Relaxed structures: BaCaZn

Films of BaCaZn were cut with (010) or (110) faces. Each has the bulk's composition, and bare surfaces. Indices refer to the conventional cell of the ordered crystal (C2/m). The in-plane lattice was held at the bulk's, and all atoms relaxed.

BaCaZn (C2/m), relaxed in PBEsol (our DFT code):
{"group": "C2/m", "cell": {"a": 16.149, "b": 4.435, "c": 6.325, "beta": 104.49}, "sites": [["Ba", "4i", 0.1446, 0, 0.3389], ["Ca", "4i", 0.0849, 0.5, 0.8047], ["Zn", "4i", 0.2307, 0, 0.9008]]}

BaCaZn (C2/m), relaxed in WC (SIESTA) (doubtful: it relaxed to a cell whose proportions differ from the given one's by over 8%):
{"group": "C2/m", "cell": {"a": 14.854, "b": 4.665, "c": 6.273, "beta": 102.26}, "sites": [["Ba", "4i", 0.1358, 0, 0.3165], ["Ca", "4i", 0.0902, 0.5, 0.7918], ["Zn", "4i", 0.2292, 0, 0.8902]]}

The (010) surface of BaCaZn (C2/m), 8.8 Å film, relaxed in r2SCAN (our DFT code):
24
Lattice="16.1238 0.1205 0 -0.8825 6.3616 0 0 0 19.6303" pbc="T T F"
Ba 10.188 2.111 6.187
Ba 5.053 4.371 6.187
Ca 1.149 1.725 6.587
Ca 14.093 4.757 6.587
Zn 4.21 0.982 6.722
Zn 11.031 5.5 6.722
Ca 6.541 1.469 8.747
Zn 3.474 2.188 8.735
Zn 11.767 4.295 8.735
Ca 8.7 5.013 8.747
Ba 13.618 1.387 8.753
Ba 1.623 5.095 8.753
Zn 4.146 1.053 10.895
Ca 1.08 1.772 10.884
Ba 10.127 1.975 10.877
Ba 5.115 4.507 10.877
Ca 14.162 4.71 10.884
Zn 11.095 5.429 10.895
Zn 3.41 2.259 12.908
Zn 11.831 4.223 12.908
Ca 6.472 1.516 13.043
Ca 8.769 4.966 13.043
Ba 13.556 1.25 13.444
Ba 1.685 5.232 13.444

The (010) surface of BaCaZn (C2/m), 8.8 Å film, relaxed in PBEsol (our DFT code):
24
Lattice="15.8005 -0.0041 0 -0.9132 6.2591 0 0 0 19.6303" pbc="T T F"
Ba 9.925 2.033 6.321
Ba 4.962 4.222 6.321
Ca 1.109 1.71 6.643
Ca 13.778 4.545 6.643
Zn 4.142 0.885 6.745
Zn 10.745 5.37 6.745
Zn 3.392 2.163 8.744
Zn 11.496 4.092 8.744
Ba 13.331 1.233 8.752
Ca 6.41 1.372 8.809
Ca 8.477 4.883 8.809
Ba 1.557 5.022 8.752
Ca 1.033 1.755 10.822
Ca 13.854 4.5 10.822
Zn 4.052 0.964 10.887
Ba 9.913 1.891 10.878
Ba 4.974 4.364 10.878
Zn 10.835 5.291 10.887
Zn 3.302 2.242 12.885
Zn 11.586 4.013 12.885
Ca 6.334 1.417 12.988
Ca 8.553 4.838 12.988
Ba 13.319 1.09 13.309
Ba 1.569 5.165 13.309

The (110) surface of BaCaZn (C2/m), 8.5 Å film, relaxed in r2SCAN (our DFT code):
12
Lattice="6.4223 -0.0433 0 -2.1071 8.3246 0 0 0 20.2785" pbc="T T F"
Ba 2.823 5.733 6.323
Zn -0.356 4.805 7.159
Ca 4.912 1.916 7.686
Ca -0.503 7.684 8.361
Zn 4.73 4.781 9.201
Ba 1.606 3.391 9.676
Ba 2.693 7.34 10.603
Zn -0.432 5.949 11.077
Ca 4.802 3.046 11.917
Ca 1.494 0.489 12.592
Zn 4.655 5.925 13.12
Ba 1.476 4.997 13.956

The (110) surface of BaCaZn (C2/m), 8.5 Å film, relaxed in PBEsol (our DFT code):
12
Lattice="6.3254 0.0001 0 -2.0203 8.1257 0 0 0 20.2785" pbc="T T F"
Ba 2.862 5.62 6.44
Zn -0.265 4.655 7.19
Ca 4.819 1.885 7.734
Ca -0.419 7.506 8.387
Zn 4.654 4.692 9.224
Ba 1.58 3.318 9.672
Ba 2.725 7.202 10.607
Zn -0.349 5.828 11.055
Ca 4.724 3.014 11.891
Ca 1.506 0.509 12.544
Zn 4.57 5.865 13.089
Ba 1.443 4.9 13.838

The (110) surface of BaCaZn (C2/m), 8.5 Å film, relaxed in WC (SIESTA):
12
Lattice="6.2689 0.1667 0 -1.7895 7.5741 0 0 0 20.2785" pbc="T T F"
Ba 3.083 5.266 6.445
Zn -0.026 4.114 7.058
Ca 4.708 1.764 7.548
Ca -0.158 6.875 8.232
Zn 4.775 4.384 9.205
Ba 1.611 2.991 9.75
Ba 2.931 6.997 10.528
Zn -0.233 5.604 11.073
Ca 4.7 3.113 12.047
Ca 1.624 0.65 12.73
Zn 4.569 5.875 13.221
Ba 1.46 4.722 13.834
